Relaxed structures: Sc2Al

Films of Sc2Al with (10-10) faces were cut to different thicknesses. Each has the bulk's composition, and bare surfaces. The in-plane lattice was held at the bulk's, and all atoms relaxed.

The (10-10) surface of Sc2Al (P63/mmc), 8.4 Å film, relaxed in PBEsol (GPAW):
12
Lattice="4.8492 0 0 0 6.0851 0 0 0 19.9992" pbc="T T F"
Sc 0 4.564 6.45
Al 0 1.521 6.634
Sc 2.425 0.027 7.895
Sc 2.425 3.015 7.895
Sc 0 1.521 9.339
Al 0 4.564 9.263
Al 2.425 1.521 10.737
Sc 2.425 4.564 10.66
Sc 0 3.07 12.104
Sc 0 6.058 12.104
Al 2.425 4.564 13.366
Sc 2.425 1.521 13.55
